Relaxed structures from a DFT study of Li on Si's site in GeSi (F-43m)

They can include metastable forms and reference structures, such as a clean host or a free molecule. Learned potentials proposed many of the starting structures, and made any amorphous part.

A periodic cell (Ge27LiSi26, charge -3), relaxed in r2SCAN:
54
Lattice="-8.3202 0 8.3202 0 8.3202 8.3202 -8.3202 8.3202 0" pbc="T T T"
Ge -5.54 2.775 2.779
Ge -8.333 5.542 2.791
Ge -11.075 8.298 2.79
Ge -8.327 11.043 2.793
Si -6.898 6.982 4.104
Si -4.158 4.196 4.161
Si -9.715 9.746 4.172
Ge -2.772 2.774 5.544
Ge -5.585 5.583 5.518
Ge -8.331 8.297 5.528
Ge -8.299 2.746 5.596
Ge -13.847 8.3 5.569
Si -6.852 4.142 6.946
Si -9.685 6.897 6.947
Si -4.143 6.943 6.91
Si -12.458 9.746 6.924
Si -6.942 9.7 6.921
Si -9.706 12.512 6.93
Ge -11.047 2.746 8.336
Ge -13.848 5.543 8.303
Ge -8.299 5.486 8.338
Ge -11.102 8.295 8.306
Ge -5.542 8.312 8.317
Ge -13.828 11.045 8.317
Ge -8.322 11.096 8.316
Ge -11.069 13.902 8.348
Ge -16.494 8.385 8.469
Si -12.47 12.475 9.644
Si -6.928 6.92 9.711
Si -12.53 6.982 9.735
Si -9.714 9.7 9.697
Si -4.146 9.698 9.719
Li -15.287 9.967 9.663
Si -6.93 12.494 9.707
Si -9.665 15.288 9.679
Si -9.699 4.148 9.781
Ge -14.042 8.431 10.909
Ge -11.122 5.584 11.056
Ge -8.319 8.313 11.098
Ge -11.124 11.071 11.086
Ge -13.871 13.812 11.084
Si -12.551 9.628 12.404
Si -9.727 6.943 12.495
Si -6.917 9.698 12.496
Si -9.696 12.429 12.488
Si -15.317 12.47 12.477
Si -12.484 15.22 12.477
Ge -13.875 11.071 13.827
Ge -11.1 8.383 13.858
Ge -11.087 13.825 13.873
Ge -16.608 13.899 13.885
Si -9.641 9.619 15.318
Si -12.475 12.428 15.259
Si -15.282 15.287 15.294

A periodic cell (Ge27LiSi26, charge -1), relaxed in r2SCAN:
54
Lattice="-8.3202 0 8.3202 0 8.3202 8.3202 -8.3202 8.3202 0" pbc="T T T"
Ge -0.08 2.895 2.865
Si -4.171 4.155 4.146
Si -6.9 6.961 4.1
Si -9.688 9.681 4.147
Ge -2.773 2.784 5.545
Ge -5.559 5.583 5.501
Ge -8.307 8.295 5.535
Ge -5.535 11.058 5.525
Si -6.92 4.171 6.896
Si -9.705 6.916 6.932
Si -4.14 6.922 6.91
Si -6.927 9.688 6.927
Si -9.694 12.471 6.946
Si -12.49 9.679 6.952
Ge -5.443 2.906 8.231
Ge -8.318 5.529 8.319
Ge -11.1 8.294 8.334
Ge -5.538 8.294 8.314
Ge -8.311 11.069 8.324
Ge -2.745 11.053 8.313
Ge -11.05 13.903 8.327
Ge -16.497 8.405 8.458
Si -9.739 4.17 9.716
Si -6.929 6.912 9.71
Si -12.538 6.961 9.736
Si -9.707 9.689 9.71
Si -4.152 9.687 9.704
Li -15.269 9.953 9.674
Si -12.434 12.495 9.705
Si -6.93 12.471 9.706
Si -9.652 15.271 9.677
Ge -14.024 8.431 10.936
Ge -11.137 5.582 11.078
Ge -8.322 8.296 11.102
Ge -11.109 11.056 11.106
Ge -5.549 11.068 11.088
Ge -13.856 13.854 11.102
Ge -8.324 13.853 11.103
Ge -11.076 16.617 11.082
Si -12.537 9.614 12.42
Si -9.727 6.921 12.496
Si -6.931 9.687 12.489
Si -9.702 12.441 12.487
Si -15.258 12.494 12.519
Si -12.468 15.242 12.489
Ge -11.097 8.365 13.86
Ge -8.324 11.053 13.893
Ge -11.089 13.835 13.87
Ge -16.632 13.9 13.906
Ge -13.874 16.616 13.883
Si -9.651 9.607 15.306
Si -12.473 12.438 15.255
Si -15.283 15.268 15.303
Ge -13.856 13.853 16.631

A periodic cell (Ge27LiSi26, charge -1, atomic moments summing to 1.1 μB), relaxed in r2SCAN:
54
Lattice="-8.3202 0 8.3202 0 8.3202 8.3202 -8.3202 8.3202 0" pbc="T T T"
Ge -0.124 2.877 2.898
Si -6.912 6.967 4.102
Si -4.167 4.17 4.151
Si -9.723 9.682 4.182
Ge -2.771 2.786 5.544
Ge -5.561 5.581 5.508
Ge -8.311 8.29 5.545
Ge -5.535 11.048 5.531
Si -6.927 4.168 6.897
Si -9.701 6.904 6.935
Si -4.146 6.926 6.918
Si -12.453 9.684 6.913
Si -6.933 9.691 6.934
Si -9.694 12.482 6.943
Ge -5.416 2.88 8.194
Ge -8.311 5.518 8.327
Ge -11.091 8.291 8.325
Ge -5.538 8.298 8.317
Ge -2.75 11.047 8.312
Ge -8.312 11.079 8.326
Ge -11.057 13.896 8.327
Ge -16.504 8.387 8.45
Si -9.741 4.169 9.709
Si -6.928 6.918 9.709
Si -12.535 6.97 9.724
Si -9.703 9.691 9.704
Si -4.154 9.691 9.711
Li -15.268 10.087 9.686
Si -12.439 12.485 9.711
Si -6.928 12.48 9.708
Si -9.654 15.278 9.696
Ge -14.025 8.416 10.935
Ge -11.131 5.583 11.078
Ge -8.318 8.298 11.099
Ge -11.104 11.047 11.105
Ge -5.545 11.079 11.092
Ge -13.867 13.839 11.091
Ge -8.326 13.847 11.107
Ge -11.089 16.61 11.091
Si -12.537 9.617 12.421
Si -9.717 6.926 12.49
Si -6.924 9.692 12.484
Si -9.702 12.438 12.486
Si -15.25 12.483 12.515
Si -12.474 15.223 12.483
Ge -11.097 8.343 13.859
Ge -8.323 11.047 13.889
Ge -11.088 13.825 13.871
Ge -16.629 13.894 13.899
Ge -13.864 16.611 13.87
Si -9.655 9.613 15.302
Si -12.474 12.437 15.255
Si -15.263 15.277 15.3
Ge -13.851 13.849 16.63

A periodic cell (Ge27LiSi26, charge +1), relaxed in r2SCAN:
54
Lattice="-8.3202 0 8.3202 0 8.3202 8.3202 -8.3202 8.3202 0" pbc="T T T"
Ge -5.682 8.298 2.648
Ge -2.812 5.591 2.792
Ge -0.273 2.981 2.965
Si -4.18 4.155 4.139
Si -6.948 6.922 4.122
Si -9.746 9.648 4.192
Ge -2.768 2.833 5.549
Ge -5.529 5.59 5.509
Ge -5.543 11.025 5.531
Ge -8.314 8.29 5.552
Ge -8.318 13.927 5.61
Si -6.978 4.193 6.862
Si -9.724 6.909 6.919
Si -4.143 6.93 6.933
Si -12.446 9.649 6.892
Si -6.94 9.679 6.936
Si -9.676 12.479 6.963
Ge -5.358 2.984 8.037
Ge -8.325 5.551 8.316
Ge -11.091 8.291 8.33
Ge -5.545 8.299 8.319
Ge -2.775 11.047 8.303
Ge -8.308 11.066 8.332
Ge -5.529 13.815 8.306
Ge -11.031 13.926 8.318
Ge -16.393 8.466 8.56
Si -9.773 4.19 9.662
Si -12.522 6.926 9.693
Si -6.94 6.92 9.7
Si -9.704 9.68 9.701
Si -4.164 9.689 9.706
Si -12.451 12.468 9.719
Si -6.932 12.465 9.71
Si -9.62 15.302 9.743
Li -14.855 10.403 10.089
Ge -5.564 5.53 11.077
Ge -8.32 8.299 11.096
Ge -11.111 11.024 11.097
Ge -5.553 11.069 11.085
Ge -8.336 13.814 11.114
Ge -11.115 16.613 11.089
Si -12.533 9.591 12.428
Si -9.705 6.93 12.498
Si -6.933 9.69 12.476
Si -9.734 12.427 12.48
Si -15.243 12.471 12.514
Si -12.482 15.209 12.476
Ge -5.548 8.293 13.843
Ge -11.056 8.338 13.905
Ge -8.337 11.047 13.863
Ge -11.101 13.824 13.861
Si -12.481 12.427 15.229
Si -15.217 15.301 15.337
Si -9.605 9.632 15.354

A periodic cell (Ge27LiSi26, charge +1, atomic moments summing to 1 μB), relaxed in r2SCAN:
54
Lattice="-8.3202 0 8.3202 0 8.3202 8.3202 -8.3202 8.3202 0" pbc="T T T"
Ge -2.772 5.541 2.781
Ge -5.439 8.243 2.898
Si -4.17 4.145 4.147
Si -9.685 9.677 4.135
Si -6.95 6.924 4.162
Ge -2.773 2.782 5.541
Ge -0.011 5.541 5.545
Ge -5.536 5.556 5.531
Ge -8.323 8.315 5.554
Ge -5.549 11.093 5.557
Si -6.95 4.174 6.916
Si -9.717 6.933 6.931
Si -4.16 6.938 6.928
Si -6.93 9.698 6.933
Si -9.698 12.461 6.94
Si -12.501 9.677 6.952
Ge -0.104 8.256 8.234
Ge -5.495 2.886 8.261
Ge -8.329 5.554 8.316
Ge -2.766 5.553 8.3
Ge -11.095 8.314 8.329
Ge -5.55 8.313 8.322
Ge -8.318 11.073 8.324
Ge -2.78 11.09 8.322
Ge -5.556 13.855 8.33
Li -15.181 9.535 9.63
Si -9.698 4.146 9.699
Si -12.481 6.918 9.705
Si -6.935 6.925 9.705
Si -9.707 9.697 9.711
Si -4.16 9.698 9.702
Si -12.469 12.488 9.727
Si -6.937 12.463 9.708
Si -9.715 15.238 9.724
Ge -8.322 2.804 11.095
Ge -5.546 5.558 11.101
Ge -8.32 8.31 11.092
Ge -2.784 8.313 11.095
Ge -11.083 11.089 11.094
Ge -5.553 11.072 11.088
Ge -8.318 13.852 11.09
Si -9.708 6.931 12.482
Si -12.464 9.722 12.5
Si -6.94 9.699 12.48
Si -15.245 12.466 12.474
Si -9.709 12.48 12.486
Si -12.482 15.252 12.493
Ge -11.091 8.325 13.865
Ge -5.56 8.314 13.868
Ge -8.32 11.087 13.861
Ge -11.098 13.862 13.871
Si -9.722 9.714 15.242
Si -12.482 12.48 15.259
Si -15.253 15.237 15.258

A periodic cell (Ge27LiSi26, charge -2, atomic moments summing to 0.6 μB), relaxed in r2SCAN:
54
Lattice="-8.3202 0 8.3202 0 8.3202 8.3202 -8.3202 8.3202 0" pbc="T T T"
Ge -2.737 2.736 0.004
Ge -0.042 2.821 2.828
Si -6.899 6.972 4.102
Si -4.164 4.175 4.154
Si -9.7 9.712 4.16
Ge -2.773 2.776 5.545
Ge -5.573 5.581 5.509
Ge -8.315 8.296 5.532
Ge -5.544 11.063 5.519
Ge -8.311 2.736 5.583
Ge -13.862 8.296 5.567
Si -6.892 4.161 6.919
Si -9.696 6.91 6.938
Si -4.141 6.931 6.908
Si -12.475 9.71 6.939
Si -6.934 9.694 6.927
Si -9.7 12.49 6.937
Ge -5.479 2.824 8.279
Ge -8.309 5.512 8.328
Ge -11.101 8.293 8.322
Ge -5.536 8.301 8.313
Ge -8.317 11.083 8.321
Ge -11.06 13.899 8.335
Ge -16.499 8.386 8.459
Si -9.722 4.164 9.742
Si -6.927 6.92 9.709
Si -12.534 6.972 9.736
Si -9.709 9.694 9.705
Si -4.149 9.692 9.713
Li -15.291 9.959 9.662
Si -12.45 12.491 9.681
Si -6.93 12.483 9.707
Si -9.66 15.275 9.677
Ge -14.031 8.432 10.924
Ge -11.13 5.582 11.066
Ge -8.322 8.301 11.102
Ge -11.115 11.063 11.096
Ge -5.544 11.081 11.093
Ge -13.864 13.838 11.095
Ge -8.328 13.857 11.107
Ge -11.073 16.616 11.095
Si -12.542 9.623 12.414
Si -9.728 6.931 12.496
Si -6.923 9.692 12.49
Si -9.698 12.435 12.488
Si -15.281 12.487 12.502
Si -12.474 15.233 12.485
Ge -11.098 8.372 13.859
Ge -11.086 13.83 13.872
Ge -16.621 13.896 13.895
Si -9.647 9.612 15.311
Si -12.472 12.435 15.257
Si -15.283 15.274 15.297
Ge -13.851 13.857 16.628

A periodic cell (Ge27LiSi26, atomic moments summing to 0.5 μB), relaxed in r2SCAN:
54
Lattice="-8.3202 0 8.3202 0 8.3202 8.3202 -8.3202 8.3202 0" pbc="T T T"
Ge -2.816 5.585 2.771
Ge -0.168 2.938 2.95
Si -4.17 4.152 4.146
Si -6.914 6.958 4.104
Si -9.712 9.653 4.181
Ge -5.548 5.585 5.501
Ge -5.525 11.042 5.543
Ge -2.764 2.804 5.551
Ge -8.302 8.287 5.557
Ge -8.312 13.899 5.592
Si -6.938 4.169 6.887
Si -9.703 6.899 6.936
Si -4.143 6.915 6.923
Si -12.454 9.653 6.926
Si -6.922 9.681 6.941
Si -9.678 12.467 6.958
Ge -5.36 2.947 8.141
Ge -8.309 5.525 8.328
Ge -11.082 8.288 8.339
Ge -5.534 8.289 8.324
Ge -2.751 11.04 8.314
Ge -8.303 11.062 8.335
Ge -5.528 13.837 8.319
Ge -11.043 13.901 8.323
Ge -16.499 8.383 8.454
Si -9.748 4.167 9.699
Si -6.922 6.904 9.713
Si -12.535 6.96 9.723
Si -9.696 9.681 9.716
Si -4.151 9.681 9.712
Li -15.262 10.078 9.682
Si -12.425 12.48 9.729
Si -6.923 12.462 9.713
Si -9.646 15.266 9.709
Ge -14.024 8.415 10.941
Ge -8.312 8.287 11.102
Ge -11.094 11.041 11.114
Ge -5.546 11.061 11.094
Ge -13.86 13.842 11.1
Ge -8.317 13.836 11.11
Ge -11.088 16.607 11.091
Si -12.532 9.609 12.426
Si -9.714 6.917 12.496
Si -6.926 9.68 12.488
Si -9.699 12.435 12.492
Si -15.233 12.479 12.532
Si -12.468 15.219 12.49
Ge -11.093 8.338 13.866
Ge -8.323 11.041 13.885
Ge -11.086 13.823 13.874
Ge -13.865 16.608 13.87
Si -9.65 9.606 15.306
Si -12.467 12.434 15.259
Si -15.25 15.264 15.31

A periodic cell (Ge27LiSi26, charge +1), relaxed in r2SCAN:
54
Lattice="-8.3202 0 8.3202 0 8.3202 8.3202 -8.3202 8.3202 0" pbc="T T T"
Ge -5.726 8.278 2.595
Ge -2.812 5.578 2.78
Ge -0.239 2.949 2.906
Si -4.179 4.145 4.128
Si -6.956 6.906 4.109
Si -9.739 9.647 4.169
Ge -2.769 2.821 5.536
Ge -5.53 5.576 5.495
Ge -8.32 8.279 5.534
Ge -5.546 11.011 5.51
Ge -0.009 5.609 5.605
Si -6.983 4.188 6.848
Si -9.734 6.901 6.897
Si -4.15 6.923 6.919
Si -12.459 9.649 6.885
Si -6.946 9.671 6.917
Si -9.678 12.47 6.947
Ge -5.418 2.939 8.063
Ge -8.333 5.547 8.293
Ge -2.7 5.609 8.293
Ge -11.099 8.281 8.308
Ge -5.549 8.294 8.303
Ge -2.773 11.037 8.293
Ge -8.315 11.053 8.316
Ge -5.527 13.795 8.29
Ge -16.357 8.457 8.577
Si -9.772 4.186 9.646
Si -12.522 6.912 9.676
Si -6.944 6.911 9.68
Si -9.713 9.668 9.683
Si -4.167 9.682 9.693
Si -12.44 12.476 9.685
Si -6.937 12.45 9.693
Si -9.618 15.296 9.738
Li -14.413 10.659 10.49
Ge -5.565 5.519 11.058
Ge -8.322 8.292 11.076
Ge -2.796 8.287 11.076
Ge -11.126 11.007 11.078
Ge -5.555 11.062 11.073
Ge -8.343 13.794 11.1
Si -12.541 9.551 12.411
Si -9.706 6.923 12.478
Si -6.935 9.681 12.461
Si -9.743 12.408 12.464
Si -15.256 12.476 12.511
Si -12.484 15.2 12.458
Ge -5.545 8.285 13.826
Ge -11.105 13.81 13.84
Ge -11.047 8.322 13.901
Ge -8.339 11.037 13.851
Si -12.479 12.412 15.211
Si -15.206 15.292 15.325
Si -9.593 9.622 15.357

A periodic cell (Ge27LiSi26, charge +1), relaxed in r2SCAN:
54
Lattice="-8.3202 0 8.3202 0 8.3202 8.3202 -8.3202 8.3202 0" pbc="T T T"
Ge -5.719 8.325 2.618
Ge -2.847 5.56 2.768
Ge -0.291 2.965 2.984
Si -4.21 4.127 4.125
Si -6.97 6.914 4.092
Si -9.767 9.613 4.179
Ge -2.801 2.795 5.531
Ge -5.57 5.561 5.489
Ge -8.336 8.261 5.544
Ge -2.792 8.296 5.544
Ge -5.561 11.001 5.527
Ge -0.034 5.556 5.58
Si -6.999 4.15 6.859
Si -9.742 6.874 6.911
Si -4.178 6.891 6.917
Si -12.473 9.614 6.886
Si -6.961 9.653 6.926
Si -9.707 12.437 6.945
Ge -5.351 2.965 8.039
Ge -8.345 5.514 8.31
Ge -2.751 5.556 8.298
Ge -11.109 8.261 8.318
Ge -5.572 8.265 8.306
Ge -8.335 11.034 8.319
Ge -2.803 11.009 8.292
Ge -5.557 13.791 8.296
Ge -16.503 8.363 8.462
Si -9.792 4.146 9.654
Si -12.561 6.915 9.681
Si -6.96 6.886 9.693
Si -9.727 9.651 9.693
Si -4.193 9.655 9.695
Si -12.47 12.438 9.722
Si -6.96 12.435 9.694
Si -9.67 15.246 9.718
Li -15.17 10.224 9.802
Ge -5.584 5.5 11.072
Ge -8.346 8.264 11.084
Ge -2.817 8.26 11.073
Ge -11.125 10.999 11.093
Ge -5.582 11.039 11.072
Ge -8.358 13.792 11.096
Si -12.563 9.576 12.41
Si -9.739 6.892 12.476
Si -6.956 9.654 12.463
Si -15.255 12.441 12.507
Si -9.745 12.403 12.472
Si -12.505 15.184 12.468
Ge -5.579 8.258 13.838
Ge -8.361 11.008 13.853
Ge -11.121 13.795 13.851
Si -12.502 12.404 15.227
Si -9.669 9.592 15.306
Si -15.256 15.242 15.302

A periodic cell (Ge27LiSi26, atomic moments summing to 0.5 μB), relaxed in r2SCAN:
54
Lattice="-8.3202 0 8.3202 0 8.3202 8.3202 -8.3202 8.3202 0" pbc="T T T"
Ge -8.319 5.542 2.786
Ge -0.154 2.937 2.926
Si -6.901 6.956 4.119
Si -4.165 4.157 4.156
Si -9.706 9.658 4.174
Ge -5.545 5.582 5.517
Ge -5.523 11.052 5.541
Ge -2.762 2.8 5.557
Ge -8.295 8.296 5.554
Ge -8.307 13.904 5.597
Si -6.951 4.181 6.894
Si -9.708 6.924 6.934
Si -4.142 6.926 6.932
Si -12.467 9.655 6.932
Si -6.923 9.696 6.941
Si -9.679 12.474 6.961
Ge -5.381 2.955 8.144
Ge -13.854 5.543 8.322
Ge -8.316 5.547 8.327
Ge -11.088 8.296 8.348
Ge -5.533 8.306 8.325
Ge -8.302 11.074 8.341
Ge -2.756 11.062 8.306
Ge -11.041 13.908 8.332
Ge -16.507 8.421 8.448
Si -9.742 4.176 9.693
Si -6.927 6.926 9.713
Si -12.521 6.955 9.74
Si -9.701 9.696 9.719
Si -4.152 9.706 9.71
Si -12.432 12.489 9.729
Si -6.926 12.485 9.714
Si -9.643 15.293 9.699
Li -15.189 9.986 9.758
Ge -13.962 8.381 11.003
Ge -11.122 5.581 11.097
Ge -8.317 8.304 11.107
Ge -11.102 11.05 11.119
Ge -5.547 11.083 11.094
Ge -13.867 13.856 11.095
Ge -11.091 16.622 11.083
Si -12.514 9.614 12.448
Si -9.709 6.926 12.501
Si -6.93 9.703 12.487
Si -15.235 12.488 12.53
Si -9.707 12.46 12.484
Si -12.475 15.237 12.484
Ge -11.081 8.344 13.882
Ge -8.333 11.062 13.881
Ge -11.091 13.846 13.871
Ge -13.879 16.618 13.867
Si -9.65 9.628 15.308
Si -12.476 12.458 15.255
Si -15.265 15.288 15.316

A periodic cell (Ge27LiSi26, charge -2, atomic moments summing to 0.6 μB), relaxed in r2SCAN:
54
Lattice="-8.3202 0 8.3202 0 8.3202 8.3202 -8.3202 8.3202 0" pbc="T T T"
Si -4.21 4.195 4.126
Si -6.952 6.974 4.071
Si -9.748 9.724 4.12
Ge -2.821 2.803 5.518
Ge -5.604 5.596 5.498
Ge -8.371 8.3 5.493
Si -6.942 4.165 6.897
Si -9.754 6.92 6.899
Si -4.177 6.956 6.892
Si -12.531 9.717 6.91
Si -6.989 9.705 6.884
Si -9.742 12.515 6.912
Ge -5.64 2.73 8.299
Ge -8.367 5.523 8.288
Ge -2.75 5.63 8.31
Ge -11.159 8.294 8.29
Ge -5.586 8.325 8.286
Ge -8.363 11.096 8.293
Ge -16.322 8.579 8.655
Si -12.491 12.503 9.602
Si -9.753 4.163 9.714
Si -6.983 6.931 9.67
Si -12.584 6.968 9.706
Si -9.767 9.702 9.669
Si -4.186 9.711 9.683
Si -6.977 12.504 9.679
Si -9.647 15.346 9.654
Ge -14.181 8.442 10.783
Li -14.137 10.947 10.856
Ge -8.347 2.713 10.997
Ge -5.596 5.528 11.061
Ge -11.155 5.592 11.052
Ge -8.363 8.324 11.071
Ge -2.801 8.297 11.066
Ge -11.179 11.055 11.076
Ge -5.59 11.096 11.062
Ge -8.389 13.863 11.084
Si -12.579 9.529 12.393
Si -9.763 6.954 12.476
Si -6.967 9.712 12.471
Si -9.749 12.427 12.46
Si -15.385 12.5 12.474
Si -12.522 15.237 12.456
Ge -13.905 11.056 13.787
Ge -11.139 13.825 13.837
Ge -8.342 5.627 13.9
Ge -5.593 8.294 13.859
Ge -11.082 8.39 13.891
Ge -8.369 11.057 13.891
Si -12.522 12.426 15.22
Si -15.329 15.341 15.331
Si -9.606 9.595 15.375
Ge -11.088 11.063 16.605
Ge -13.894 13.862 16.585

A periodic cell (Ge27LiSi26, charge -3), relaxed in r2SCAN:
54
Lattice="-8.3202 0 8.3202 0 8.3202 8.3202 -8.3202 8.3202 0" pbc="T T T"
Ge -5.518 2.782 2.783
Ge -8.315 5.559 2.798
Ge -0.61 3.399 3.418
Si -4.094 4.176 4.15
Si -6.853 6.965 4.118
Si -9.729 9.643 4.2
Ge -5.526 5.542 5.507
Ge -8.288 8.27 5.546
Ge -8.293 2.766 5.607
Ge -11.075 5.53 5.559
Ge -13.856 8.333 5.61
Ge -11.128 11.031 5.596
Si -4.112 6.921 6.904
Si -6.916 9.711 6.92
Si -9.671 12.488 6.877
Si -6.821 4.143 6.954
Si -9.706 6.945 6.964
Si -12.576 9.78 7.05
Ge -8.266 5.528 8.28
Ge -13.854 5.591 8.332
Ge -11.129 8.337 8.336
Ge -5.511 8.31 8.303
Ge -8.304 11.104 8.316
Ge -11.033 13.853 8.31
Ge -14.028 11.009 8.525
Ge -16.473 8.485 8.557
Si -12.462 12.466 9.628
Si -9.711 4.205 9.658
Si -6.905 6.932 9.706
Si -9.704 9.722 9.709
Si -4.126 9.704 9.714
Si -6.916 12.503 9.716
Si -9.651 15.268 9.651
Si -12.567 7.052 9.77
Li -15.747 10.272 10.18
Ge -14.091 8.515 10.928
Ge -11.119 5.62 11.025
Ge -8.296 8.335 11.097
Ge -11.117 11.091 11.102
Ge -13.794 13.852 11.063
Ge -11.069 16.582 11.083
Si -12.511 9.618 12.421
Si -9.686 6.937 12.478
Si -6.907 9.72 12.505
Si -9.681 12.449 12.493
Si -15.173 12.525 12.503
Si -12.48 15.261 12.507
Ge -13.814 11.066 13.842
Ge -11.063 8.355 13.854
Ge -16.552 13.933 13.9
Si -9.625 9.612 15.31
Si -12.477 12.481 15.28
Si -15.293 15.363 15.354
Ge -11.044 11.062 16.617

A periodic cell (Ge64LiSi63, charge -3), relaxed in r2SCAN:
128
Lattice="-11.0936 0 11.0936 0 11.0936 11.0936 -11.0936 11.0936 0" pbc="T T T"
Ge -5.545 2.776 2.776
Ge -8.322 5.555 2.772
Ge -11.097 8.343 2.776
Ge -13.844 11.093 2.777
Ge -11.087 13.829 2.777
Si -9.666 9.743 4.128
Si -4.159 4.175 4.161
Si -6.937 6.956 4.157
Si -12.487 12.529 4.168
Ge -5.554 5.558 5.541
Ge -8.346 8.337 5.535
Ge -11.097 11.093 5.523
Ge -8.318 2.776 5.55
Ge -11.097 5.543 5.555
Ge -13.881 13.863 5.56
Si -6.934 4.176 6.937
Si -9.701 6.948 6.927
Si -4.163 6.948 6.931
Si -12.474 9.71 6.928
Si -6.935 9.717 6.918
Si -15.255 12.486 6.932
Si -9.714 12.485 6.919
Si -12.482 15.268 6.93
Ge -13.859 5.531 8.328
Ge -8.34 5.562 8.311
Ge -2.771 5.557 8.322
Ge -11.098 8.313 8.325
Ge -5.551 8.337 8.319
Ge -19.411 11.092 8.347
Ge -13.868 11.087 8.319
Ge -8.325 11.097 8.312
Ge -16.627 13.863 8.307
Ge -11.096 13.869 8.316
Ge -11.078 2.759 8.366
Si -9.638 4.146 9.725
Si -12.463 6.91 9.724
Si -6.93 6.937 9.7
Si -15.257 9.709 9.713
Si -9.704 9.708 9.705
Si -4.15 9.718 9.704
Si -18.019 12.529 9.701
Si -12.482 12.484 9.705
Si -6.934 12.48 9.707
Si -15.256 15.269 9.705
Si -9.71 15.259 9.705
Si -12.479 18.045 9.708
Ge -13.824 2.759 11.108
Ge -16.632 5.543 11.09
Ge -11.079 5.502 11.109
Ge -19.41 8.343 11.091
Ge -13.861 8.314 11.09
Ge -8.321 8.316 11.095
Ge -16.661 11.093 11.089
Ge -11.096 11.091 11.091
Ge -5.54 11.099 11.098
Ge -19.406 13.828 11.104
Ge -13.87 13.869 11.091
Ge -8.321 13.869 11.094
Ge -11.092 16.649 11.095
Ge -16.63 16.657 11.11
Ge -13.864 19.423 11.113
Ge -22.102 11.135 11.181
Si -18.035 15.249 12.421
Si -12.461 20.824 12.439
Si -12.466 4.148 12.547
Si -15.261 6.948 12.486
Si -9.706 6.924 12.481
Si -18.057 9.743 12.521
Si -12.481 9.709 12.484
Si -6.933 9.71 12.477
Si -15.266 12.484 12.474
Si -9.709 12.482 12.479
Si -4.147 12.484 12.488
Li -20.824 12.622 12.456
Si -12.482 15.259 12.478
Si -6.933 15.259 12.482
Si -15.25 18.04 12.476
Si -9.708 18.046 12.48
Ge -13.879 5.562 13.848
Ge -16.652 8.337 13.842
Ge -19.516 11.166 13.762
Ge -11.092 8.316 13.867
Ge -13.874 11.097 13.864
Ge -8.321 11.093 13.867
Ge -16.678 13.857 13.856
Ge -11.093 13.868 13.867
Ge -19.423 16.604 13.858
Ge -13.874 16.638 13.871
Ge -16.645 19.41 13.872
Si -18.073 12.422 15.207
Si -20.861 15.247 15.243
Si -15.268 15.235 15.24
Si -18.039 18.009 15.243
Si -12.473 18.028 15.248
Si -15.248 20.803 15.248
Si -12.487 6.937 15.257
Si -15.268 9.717 15.253
Si -9.71 9.711 15.256
Si -12.48 12.48 15.255
Si -6.934 12.483 15.255
Si -9.705 15.259 15.255
Ge -13.867 8.336 16.637
Ge -16.651 11.125 16.629
Ge -19.425 13.857 16.601
Ge -13.867 13.868 16.644
Ge -16.643 16.628 16.638
Ge -22.171 16.656 16.649
Ge -19.409 19.411 16.637
Ge -13.868 19.405 16.642
Ge -16.641 22.18 16.641
Ge -11.088 11.099 16.65
Si -12.483 9.717 18.038
Si -15.256 12.474 18.025
Si -9.698 12.484 18.043
Si -18.041 15.235 18.013
Si -12.462 15.232 18.047
Si -20.806 18.039 18.031
Si -15.251 18.013 18.03
Si -18.033 20.804 18.035
Ge -13.862 11.125 19.419
Ge -16.638 13.868 19.413
Ge -19.41 16.638 19.407
Ge -22.167 19.423 19.418
Ge -16.638 19.405 19.414
Si -12.438 12.415 20.843
Si -15.235 15.232 20.818
Si -18.033 18.028 20.808
Si -20.843 20.824 20.823
